Relaxed structures: Ba2Au

In Ba2Au, one Ba atom in 18 was replaced by Ca, Sr or La. All runs used one cell of 27 atoms, in which the atoms and the lattice relaxed.

Ba2Au (I4/mmm), relaxed in r2SCAN:
{"group": "I4/mmm", "cell": {"a": 4.062, "c": 15.256}, "sites": [["Au", "2a", 0, 0, 0], ["Ba", "4e", 0, 0, 0.3774]]}

Ba2Au (I4/mmm), relaxed in PBEsol:
{"group": "I4/mmm", "cell": {"a": 3.982, "c": 14.762}, "sites": [["Au", "2a", 0, 0, 0], ["Ba", "4e", 0, 0, 0.3759]]}

Ba2Au (I4/mmm), relaxed in HSEsol:
{"group": "I4/mmm", "cell": {"a": 4.016, "c": 15.006}, "sites": [["Au", "2a", 0, 0, 0], ["Ba", "4e", 0, 0, 0.3765]]}

Ba2Au (I4/mmm), relaxed in HSE06:
{"group": "I4/mmm", "cell": {"a": 4.093, "c": 15.255}, "sites": [["Au", "2a", 0, 0, 0], ["Ba", "4e", 0, 0, 0.3763]]}

Ca substituting for Ba in Ba2Au (I4/mmm), 1 in 18, relaxed in r2SCAN:
{"group": "I4mm", "cell": {"a": 12.118, "c": 15.164}, "sites": [["Au", "2a", 0, 0, 0.335], ["Au", "8c", 0.1606, 0.1606, 0.829], ["Au", "8d", 0, 0.3336, 0.3341], ["Ba", "2a", 0, 0, 0.9604], ["Ba", "8c", 0.1662, 0.1662, 0.4596], ["Ba", "8c", 0.1671, 0.1671, 0.2131], ["Ba", "8d", 0, 0.33, 0.7071], ["Ba", "8d", 0, 0.3313, 0.9532], ["Ca", "2a", 0, 0, 0.7205]]}

Ca substituting for Ba in Ba2Au (I4/mmm), 1 in 18, relaxed in PBEsol:
{"group": "I4mm", "cell": {"a": 11.885, "c": 14.676}, "sites": [["Au", "2a", 0, 0, 0.3343], ["Au", "8c", 0.1607, 0.1607, 0.8297], ["Au", "8d", 0, 0.3338, 0.3338], ["Ba", "2a", 0, 0, 0.9624], ["Ba", "8c", 0.1662, 0.1662, 0.4605], ["Ba", "8c", 0.1674, 0.1674, 0.2111], ["Ba", "8d", 0, 0.3306, 0.7059], ["Ba", "8d", 0, 0.3315, 0.9553], ["Ca", "2a", 0, 0, 0.7183]]}

Ca substituting for Ba in Ba2Au (I4/mmm), 1 in 18, relaxed in HSEsol:
{"group": "I4mm", "cell": {"a": 11.986, "c": 14.919}, "sites": [["Au", "2a", 0, 0, 0.3346], ["Au", "8c", 0.1611, 0.1611, 0.8297], ["Au", "8d", 0, 0.3338, 0.3338], ["Ba", "2a", 0, 0, 0.9613], ["Ba", "8c", 0.1661, 0.1661, 0.4601], ["Ba", "8c", 0.1671, 0.1671, 0.212], ["Ba", "8d", 0, 0.3303, 0.7064], ["Ba", "8d", 0, 0.3313, 0.9543], ["Ca", "2a", 0, 0, 0.7183]]}

Ca substituting for Ba in Ba2Au (I4/mmm), 1 in 18, relaxed in HSE06:
{"group": "I4mm", "cell": {"a": 12.212, "c": 15.163}, "sites": [["Au", "2a", 0, 0, 0.3347], ["Au", "8c", 0.1613, 0.1613, 0.8296], ["Au", "8d", 0, 0.3334, 0.3339], ["Ba", "2a", 0, 0, 0.9607], ["Ba", "8c", 0.1661, 0.1661, 0.4605], ["Ba", "8c", 0.1669, 0.1669, 0.2118], ["Ba", "8d", 0, 0.3298, 0.7062], ["Ba", "8d", 0, 0.3315, 0.9546], ["Ca", "2a", 0, 0, 0.7184]]}

Sr substituting for Ba in Ba2Au (I4/mmm), 1 in 18, relaxed in r2SCAN:
{"group": "I4mm", "cell": {"a": 12.157, "c": 15.202}, "sites": [["Au", "2a", 0, 0, 0.3343], ["Au", "8c", 0.164, 0.164, 0.8311], ["Au", "8d", 0, 0.3333, 0.3339], ["Ba", "2a", 0, 0, 0.958], ["Ba", "8c", 0.1663, 0.1663, 0.4581], ["Ba", "8c", 0.167, 0.167, 0.212], ["Ba", "8d", 0, 0.3322, 0.9545], ["Ba", "8d", 0, 0.3324, 0.709], ["Sr", "2a", 0, 0, 0.7131]]}

Sr substituting for Ba in Ba2Au (I4/mmm), 1 in 18, relaxed in PBEsol:
{"group": "I4mm", "cell": {"a": 11.921, "c": 14.718}, "sites": [["Au", "2a", 0, 0, 0.3339], ["Au", "8c", 0.1642, 0.1642, 0.8317], ["Au", "8d", 0, 0.3334, 0.3337], ["Ba", "2a", 0, 0, 0.9597], ["Ba", "8c", 0.1664, 0.1664, 0.4591], ["Ba", "8c", 0.1671, 0.1671, 0.2102], ["Ba", "8d", 0, 0.3324, 0.9564], ["Ba", "8d", 0, 0.3327, 0.7077], ["Sr", "2a", 0, 0, 0.7114]]}

Sr substituting for Ba in Ba2Au (I4/mmm), 1 in 18, relaxed in HSEsol:
{"group": "I4mm", "cell": {"a": 12.022, "c": 14.958}, "sites": [["Au", "2a", 0, 0, 0.3342], ["Au", "8c", 0.1644, 0.1644, 0.8316], ["Au", "8d", 0, 0.3334, 0.3337], ["Ba", "2a", 0, 0, 0.9588], ["Ba", "8c", 0.1663, 0.1663, 0.4587], ["Ba", "8c", 0.1669, 0.1669, 0.211], ["Ba", "8d", 0, 0.3322, 0.9555], ["Ba", "8d", 0, 0.3325, 0.7082], ["Sr", "2a", 0, 0, 0.7118]]}

Sr substituting for Ba in Ba2Au (I4/mmm), 1 in 18, relaxed in HSE06:
{"group": "I4mm", "cell": {"a": 12.251, "c": 15.2}, "sites": [["Au", "2a", 0, 0, 0.3343], ["Au", "8c", 0.1645, 0.1645, 0.8315], ["Au", "8d", 0, 0.3333, 0.3337], ["Ba", "2a", 0, 0, 0.9586], ["Ba", "8c", 0.1663, 0.1663, 0.4591], ["Ba", "8c", 0.1668, 0.1668, 0.2108], ["Ba", "8d", 0, 0.3322, 0.708], ["Ba", "8d", 0, 0.3323, 0.9558], ["Sr", "2a", 0, 0, 0.7116]]}

La substituting for Ba in Ba2Au (I4/mmm), 1 in 18, relaxed in r2SCAN:
{"group": "I4mm", "cell": {"a": 12.141, "c": 15.155}, "sites": [["Au", "2a", 0, 0, 0.3356], ["Au", "8c", 0.158, 0.158, 0.8268], ["Au", "8d", 0, 0.3326, 0.335], ["Ba", "2a", 0, 0, 0.9625], ["Ba", "8c", 0.166, 0.166, 0.4601], ["Ba", "8c", 0.1674, 0.1674, 0.2131], ["Ba", "8d", 0, 0.3313, 0.9531], ["Ba", "8d", 0, 0.3314, 0.7067], ["La", "2a", 0, 0, 0.7228]]}

La substituting for Ba in Ba2Au (I4/mmm), 1 in 18, relaxed in PBEsol:
{"group": "I4mm", "cell": {"a": 11.908, "c": 14.661}, "sites": [["Au", "2a", 0, 0, 0.3351], ["Au", "8c", 0.1581, 0.1581, 0.8271], ["Au", "8d", 0, 0.3329, 0.3348], ["Ba", "2a", 0, 0, 0.9647], ["Ba", "8c", 0.1661, 0.1661, 0.4611], ["Ba", "8c", 0.1676, 0.1676, 0.2114], ["Ba", "8d", 0, 0.3316, 0.9551], ["Ba", "8d", 0, 0.3324, 0.7053], ["La", "2a", 0, 0, 0.721]]}

La substituting for Ba in Ba2Au (I4/mmm), 1 in 18, relaxed in HSEsol:
{"group": "I4mm", "cell": {"a": 12.005, "c": 14.904}, "sites": [["Au", "2a", 0, 0, 0.3354], ["Au", "8c", 0.1576, 0.1576, 0.8269], ["Au", "8d", 0, 0.3326, 0.3349], ["Ba", "2a", 0, 0, 0.9627], ["Ba", "8c", 0.1659, 0.1659, 0.4609], ["Ba", "8c", 0.1675, 0.1675, 0.2123], ["Ba", "8d", 0, 0.3311, 0.9543], ["Ba", "8d", 0, 0.3315, 0.7062], ["La", "2a", 0, 0, 0.7202]]}

La substituting for Ba in Ba2Au (I4/mmm), 1 in 18, relaxed in HSE06:
{"group": "I4mm", "cell": {"a": 12.228, "c": 15.156}, "sites": [["Au", "2a", 0, 0, 0.3357], ["Au", "8c", 0.1571, 0.1571, 0.8264], ["Au", "8d", 0, 0.3323, 0.3351], ["Ba", "2a", 0, 0, 0.9622], ["Ba", "8c", 0.1656, 0.1656, 0.4615], ["Ba", "8c", 0.1675, 0.1675, 0.2122], ["Ba", "8d", 0, 0.3307, 0.7059], ["Ba", "8d", 0, 0.3309, 0.9543], ["La", "2a", 0, 0, 0.7205]]}
